Relaxed structures: LaScNi4

In LaScNi4, one Sc atom in 4 was replaced by Zr, Hf or Ta. All runs used one cell of 24 atoms, in which the atoms and the lattice relaxed.

LaScNi4 (F-43m), relaxed in HSE06:
{"group": "F-43m", "cell": {"a": 7.106}, "sites": [["La", "4a", 0, 0, 0], ["Ni", "16e", 0.1234, 0.1234, 0.3766], ["Sc", "4d", 0.25, 0.25, 0.75]]}

Zr substituting for Sc in LaScNi4 (F-43m), 1 in 4, relaxed in r2SCAN:
{"group": "P-43m", "cell": {"a": 7.097}, "sites": [["La", "4e", 0.247, 0.247, 0.753], ["Ni", "4e", 0.1271, 0.1271, 0.1271], ["Ni", "12i", 0.1285, 0.375, 0.375], ["Sc", "3d", 0, 0, 0.5], ["Zr", "1b", 0.5, 0.5, 0.5]]}

Zr substituting for Sc in LaScNi4 (F-43m), 1 in 4, relaxed in PBEsol:
{"group": "P-43m", "cell": {"a": 7.041}, "sites": [["La", "4e", 0.2472, 0.2472, 0.7528], ["Ni", "4e", 0.1267, 0.1267, 0.1267], ["Ni", "12i", 0.128, 0.3752, 0.3752], ["Sc", "3d", 0, 0, 0.5], ["Zr", "1b", 0.5, 0.5, 0.5]]}

Zr substituting for Sc in LaScNi4 (F-43m), 1 in 4, relaxed in r2SCAN+rVV10:
{"group": "P-43m", "cell": {"a": 7.065}, "sites": [["La", "4e", 0.247, 0.247, 0.753], ["Ni", "4e", 0.127, 0.127, 0.127], ["Ni", "12i", 0.1282, 0.375, 0.375], ["Sc", "3d", 0, 0, 0.5], ["Zr", "1b", 0.5, 0.5, 0.5]]}

Zr substituting for Sc in LaScNi4 (F-43m), 1 in 4, relaxed in HSE06:
{"group": "P-43m", "cell": {"a": 7.109}, "sites": [["La", "4e", 0.2473, 0.2473, 0.7527], ["Ni", "4e", 0.1273, 0.1273, 0.1273], ["Ni", "12i", 0.1289, 0.375, 0.375], ["Sc", "3d", 0, 0, 0.5], ["Zr", "1b", 0.5, 0.5, 0.5]]}

Hf substituting for Sc in LaScNi4 (F-43m), 1 in 4, relaxed in r2SCAN:
{"group": "P-43m", "cell": {"a": 7.091}, "sites": [["Hf", "1b", 0.5, 0.5, 0.5], ["La", "4e", 0.2462, 0.2462, 0.7538], ["Ni", "4e", 0.1274, 0.1274, 0.1274], ["Ni", "12i", 0.13, 0.3757, 0.3757], ["Sc", "3d", 0, 0, 0.5]]}

Hf substituting for Sc in LaScNi4 (F-43m), 1 in 4, relaxed in PBEsol:
{"group": "P-43m", "cell": {"a": 7.037}, "sites": [["Hf", "1b", 0.5, 0.5, 0.5], ["La", "4e", 0.2463, 0.2463, 0.7537], ["Ni", "4e", 0.1269, 0.1269, 0.1269], ["Ni", "12i", 0.1293, 0.3757, 0.3757], ["Sc", "3d", 0, 0, 0.5]]}

Hf substituting for Sc in LaScNi4 (F-43m), 1 in 4, relaxed in r2SCAN+rVV10:
{"group": "P-43m", "cell": {"a": 7.06}, "sites": [["Hf", "1b", 0.5, 0.5, 0.5], ["La", "4e", 0.2462, 0.2462, 0.7538], ["Ni", "4e", 0.1273, 0.1273, 0.1273], ["Ni", "12i", 0.1297, 0.3756, 0.3756], ["Sc", "3d", 0, 0, 0.5]]}

Hf substituting for Sc in LaScNi4 (F-43m), 1 in 4, relaxed in HSE06:
{"group": "P-43m", "cell": {"a": 7.105}, "sites": [["Hf", "1b", 0.5, 0.5, 0.5], ["La", "4e", 0.2465, 0.2465, 0.7535], ["Ni", "4e", 0.1274, 0.1274, 0.1274], ["Ni", "12i", 0.13, 0.3755, 0.3755], ["Sc", "3d", 0, 0, 0.5]]}

Ta substituting for Sc in LaScNi4 (F-43m), 1 in 4, relaxed in r2SCAN:
{"group": "P-43m", "cell": {"a": 7.073}, "sites": [["La", "4e", 0.2472, 0.2472, 0.7528], ["Ni", "4e", 0.1276, 0.1276, 0.1276], ["Ni", "12i", 0.1325, 0.3771, 0.3771], ["Sc", "3d", 0, 0, 0.5], ["Ta", "1b", 0.5, 0.5, 0.5]]}

Ta substituting for Sc in LaScNi4 (F-43m), 1 in 4, relaxed in PBEsol:
{"group": "P-43m", "cell": {"a": 7.02}, "sites": [["La", "4e", 0.2475, 0.2475, 0.7525], ["Ni", "4e", 0.1271, 0.1271, 0.1271], ["Ni", "12i", 0.1316, 0.377, 0.377], ["Sc", "3d", 0, 0, 0.5], ["Ta", "1b", 0.5, 0.5, 0.5]]}

Ta substituting for Sc in LaScNi4 (F-43m), 1 in 4, relaxed in r2SCAN+rVV10:
{"group": "P-43m", "cell": {"a": 7.043}, "sites": [["La", "4e", 0.247, 0.247, 0.753], ["Ni", "4e", 0.1275, 0.1275, 0.1275], ["Ni", "12i", 0.1323, 0.3771, 0.3771], ["Sc", "3d", 0, 0, 0.5], ["Ta", "1b", 0.5, 0.5, 0.5]]}

Ta substituting for Sc in LaScNi4 (F-43m), 1 in 4, relaxed in HSE06:
{"group": "P-43m", "cell": {"a": 7.086}, "sites": [["La", "4e", 0.2482, 0.2482, 0.7518], ["Ni", "4e", 0.1277, 0.1277, 0.1277], ["Ni", "12i", 0.1325, 0.3769, 0.3769], ["Sc", "3d", 0, 0, 0.5], ["Ta", "1b", 0.5, 0.5, 0.5]]}
